Relaxed structures: RbCaF3

Films of RbCaF3 were cut with (100) or (101) faces. Each has the bulk's composition, and bare surfaces. Indices refer to the conventional cell of the ordered crystal (P4/mbm). The in-plane lattice was held at the bulk's, and all atoms relaxed.

RbCaF3 (P4/mbm), relaxed in r2SCAN+D3(BJ)-ATM (our DFT code):
{"group": "P4/mbm", "cell": {"a": 6.236, "c": 4.46}, "sites": [["Ca", "2a", 0, 0, 0], ["F", "2b", 0, 0, 0.5], ["F", "4g", 0.2154, 0.7154, 0], ["Rb", "2c", 0, 0.5, 0.5]]}

The (100) surface of RbCaF3 (P4/mbm), 12.5 Å film, relaxed in HSE06 (our DFT code):
20
Lattice="4.4986 0 0 0 6.3009 0 0 0 24.9824" pbc="T T F"
F 0 4.385 6.725
Rb 2.249 3.161 7.623
F 2.249 0.193 7.734
Ca 0 6.196 7.861
F 0 1.831 9.028
F 0 5.033 9.707
Ca 0 3.118 10.888
F 2.249 3.12 10.931
Rb 2.249 6.287 11.014
F 0 1.329 12.266
F 0 4.48 12.716
Rb 2.249 3.137 13.968
Ca 0 6.269 14.094
F 2.249 6.271 14.051
F 0 1.883 15.275
F 0 4.981 15.954
Ca 0 3.046 17.122
F 2.249 3.344 17.248
Rb 2.249 0.011 17.359
F 0 1.235 18.257

The (100) surface of RbCaF3 (P4/mbm), 12.5 Å film, relaxed in PBEsol (our DFT code):
20
Lattice="4.4622 0 0 0 6.2298 0 0 0 24.9824" pbc="T T F"
F 0 4.304 6.805
Rb 2.231 3.129 7.744
F 2.231 0.192 7.8
Ca 0 6.124 7.898
F 0 1.813 9.069
F 0 4.99 9.744
Ca 0 3.086 10.91
F 2.231 3.094 10.942
Rb 2.231 6.226 11.017
F 0 1.305 12.258
F 0 4.42 12.724
Rb 2.231 3.111 13.965
F 2.231 6.209 14.04
Ca 0 6.201 14.073
F 0 1.876 15.238
F 0 4.927 15.914
Ca 0 3.009 17.085
Rb 2.231 0.014 17.239
F 2.231 3.306 17.182
F 0 1.19 18.177

The (100) surface of RbCaF3 (P4/mbm), 12.5 Å film, relaxed in r2SCAN (our DFT code):
20
Lattice="4.4715 0 0 0 6.2592 0 0 0 24.9824" pbc="T T F"
F 0 4.312 6.78
F 2.236 0.183 7.796
Rb 2.236 3.17 7.803
Ca 0 6.156 7.853
F 0 1.782 9.094
F 0 4.988 9.696
Ca 0 3.108 10.911
F 2.236 3.117 10.924
Rb 2.236 0.015 10.98
F 0 1.337 12.277
F 0 4.466 12.705
Rb 2.236 3.144 14.003
Ca 0 6.238 14.072
F 2.236 6.246 14.058
F 0 1.858 15.286
F 0 4.912 15.889
Ca 0 3.026 17.129
Rb 2.236 0.04 17.18
F 2.236 3.313 17.186
F 0 1.182 18.203

The (100) surface of RbCaF3 (P4/mbm), 12.5 Å film, relaxed in r2SCAN+D3(BJ)-ATM (our DFT code):
20
Lattice="4.4581 0 0 0 6.2387 0 0 0 24.9824" pbc="T T F"
F 0 4.288 6.789
F 2.229 0.187 7.802
Rb 2.229 3.161 7.832
Ca 0 6.136 7.854
F 0 1.771 9.107
F 0 4.972 9.697
Ca 0 3.099 10.915
F 2.229 3.11 10.929
Rb 2.229 0.017 10.981
F 0 1.333 12.278
F 0 4.452 12.704
Rb 2.229 3.136 14.001
Ca 0 6.219 14.067
F 2.229 6.229 14.053
F 0 1.853 15.285
F 0 4.891 15.876
Ca 0 3.017 17.128
Rb 2.229 0.042 17.151
F 2.229 3.306 17.181
F 0 1.169 18.193

The (100) surface of RbCaF3 (P4/mbm), 12.5 Å film, relaxed in LDA (SIESTA):
20
Lattice="4.3978 0 0 0 6.0801 0 0 0 24.9824" pbc="T T F"
F 0 4.12 6.982
F 2.199 0.18 7.959
Rb 2.199 3.077 8.011
Ca 0 5.979 7.957
F 0 1.761 9.154
F 0 4.898 9.811
Rb 2.199 0.041 10.989
Ca 0 3.025 10.957
F 2.199 3.039 10.956
F 0 1.24 12.223
F 0 4.28 12.76
Rb 2.199 3.081 13.993
Ca 0 6.065 14.025
F 2.199 6.079 14.026
F 0 1.858 15.171
F 0 4.801 15.828
Rb 2.199 0.037 16.972
Ca 0 2.939 17.025
F 2.199 3.22 17.023
F 0 1.08 18.001

The (101) surface of RbCaF3 (P4/mbm), 14.5 Å film, relaxed in HSE06 (our DFT code):
40
Lattice="7.742 0 0 0 6.3009 0 0 0 27.2326" pbc="T T F"
F 1.2 2.866 5.885
Rb 6.604 3.171 7.024
Ca 2.618 3.133 7.352
F 6.715 5.903 7.514
F 3.492 4.991 7.98
F 4.175 1.809 8.059
F 1.203 2.989 9.012
Ca 5.124 6.224 8.958
Rb 1.125 6.253 9.136
F 6.09 4.45 10.026
F 6.481 1.299 10.143
F 3.741 0.036 10.798
Ca 7.621 3.064 10.889
Rb 3.85 2.999 10.975
F 1.069 4.819 11.624
F 1.345 1.682 11.876
Ca 2.485 6.219 12.658
Rb 6.335 6.178 12.675
F 6.391 3.037 12.769
F 3.662 4.49 13.501
F 3.88 1.339 13.732
F 1.151 6.188 14.464
Rb 1.207 3.027 14.558
Ca 5.057 3.069 14.575
F 6.197 4.833 15.356
F 6.473 1.669 15.609
Rb 3.692 6.149 16.258
Ca 7.663 6.214 16.343
F 3.801 3.187 16.434
F 1.061 4.449 17.089
F 1.452 1.299 17.207
Rb 6.417 3.103 18.097
F 6.339 6.139 18.221
Ca 2.418 3.073 18.274
F 3.367 4.96 19.174
F 4.05 1.84 19.253
F 0.827 2.752 19.719
Ca 4.924 6.283 19.881
Rb 0.938 0.021 20.209
F 6.342 6.017 21.348

The (101) surface of RbCaF3 (P4/mbm), 14.5 Å film, relaxed in PBEsol (our DFT code):
40
Lattice="7.663 0 0 0 6.2298 0 0 0 27.2326" pbc="T T F"
F 1.167 2.824 5.961
Rb 6.548 3.134 7.154
Ca 2.593 3.109 7.399
F 6.665 5.846 7.576
F 3.43 4.974 8.014
F 4.148 1.815 8.138
Ca 5.073 6.152 8.995
F 1.194 2.955 9.054
Rb 1.122 6.193 9.191
F 6.016 4.371 10.028
F 6.423 1.264 10.194
F 3.712 0.023 10.828
Ca 7.546 3.028 10.915
Rb 3.82 2.946 10.995
F 1.029 4.789 11.638
F 1.355 1.682 11.901
Ca 2.461 6.142 12.667
Rb 6.264 6.098 12.685
F 6.325 3.007 12.774
F 3.602 4.407 13.493
F 3.863 1.292 13.74
Rb 1.201 2.983 14.548
F 1.14 6.122 14.459
Ca 5.004 3.027 14.566
F 6.11 4.797 15.332
F 6.436 1.674 15.594
Rb 3.645 6.061 16.237
Ca 7.582 6.143 16.318
F 3.753 3.138 16.404
F 1.042 4.379 17.039
F 1.449 1.256 17.204
Rb 6.343 3.078 18.042
Ca 2.392 3.037 18.237
F 6.271 6.07 18.179
F 3.317 4.93 19.095
F 4.035 1.859 19.219
F 0.8 2.731 19.656
Ca 4.872 6.223 19.834
Rb 0.917 0.019 20.078
F 6.298 5.939 21.272

The (101) surface of RbCaF3 (P4/mbm), 14.5 Å film, relaxed in r2SCAN (our DFT code):
40
Lattice="7.6923 0 0 0 6.2592 0 0 0 27.2326" pbc="T T F"
F 1.083 2.783 5.959
Rb 6.513 3.121 7.234
Ca 2.565 3.108 7.346
F 6.698 5.904 7.562
F 3.498 4.928 8.003
F 4.067 1.774 8.148
F 1.202 3.016 9.049
Ca 5.092 6.181 8.985
Rb 1.158 6.232 9.177
F 6.061 4.419 10.027
F 6.43 1.318 10.143
F 3.735 0 10.826
Ca 7.578 3.054 10.911
Rb 3.805 2.996 10.958
F 1.058 4.794 11.654
F 1.341 1.666 11.873
Rb 6.291 6.149 12.681
Ca 2.476 6.179 12.671
F 6.354 3.027 12.773
F 3.631 4.457 13.506
F 3.863 1.327 13.726
F 1.139 6.157 14.459
Rb 1.202 3.02 14.551
Ca 5.018 3.05 14.562
F 6.152 4.796 15.36
F 6.436 1.665 15.579
Rb 3.688 6.126 16.275
Ca 7.608 6.184 16.321
F 3.758 3.13 16.407
F 1.063 4.447 17.089
F 1.433 1.29 17.206
Rb 6.336 3.102 18.056
Ca 2.402 3.052 18.248
F 6.291 6.146 18.183
F 3.427 4.904 19.085
F 3.996 1.798 19.23
F 0.795 2.775 19.671
Ca 4.928 6.238 19.886
Rb 0.981 6.251 19.999
F 6.41 5.913 21.273

The (101) surface of RbCaF3 (P4/mbm), 14.5 Å film, relaxed in r2SCAN+D3(BJ)-ATM (our DFT code):
40
Lattice="7.6679 0 0 0 6.2387 0 0 0 27.2326" pbc="T T F"
F 1.072 2.765 5.969
Rb 6.489 3.107 7.257
Ca 2.554 3.101 7.352
F 6.683 5.895 7.572
F 3.48 4.924 8.003
F 4.053 1.777 8.171
Ca 5.075 6.161 8.993
F 1.199 3.009 9.059
Rb 1.159 6.216 9.192
F 6.036 4.397 10.027
F 6.41 1.306 10.159
F 3.723 6.232 10.831
Ca 7.553 3.044 10.917
Rb 3.79 2.985 10.966
F 1.049 4.781 11.659
F 1.341 1.665 11.879
Rb 6.272 6.129 12.688
Ca 2.468 6.158 12.673
F 6.335 3.019 12.776
F 3.613 4.436 13.507
F 3.856 1.316 13.726
Rb 1.198 3.01 14.544
F 1.135 6.138 14.457
Ca 5.002 3.038 14.56
F 6.129 4.784 15.354
F 6.421 1.662 15.573
Rb 3.679 6.104 16.267
Ca 7.585 6.163 16.316
F 3.747 3.113 16.402
F 1.06 4.425 17.073
F 1.434 1.278 17.206
Rb 6.311 3.097 18.041
Ca 2.395 3.042 18.24
F 6.271 6.128 18.174
F 3.417 4.896 19.062
F 3.99 1.804 19.23
F 0.786 2.775 19.661
Ca 4.916 6.22 19.881
Rb 0.981 6.227 19.976
F 6.398 5.884 21.264
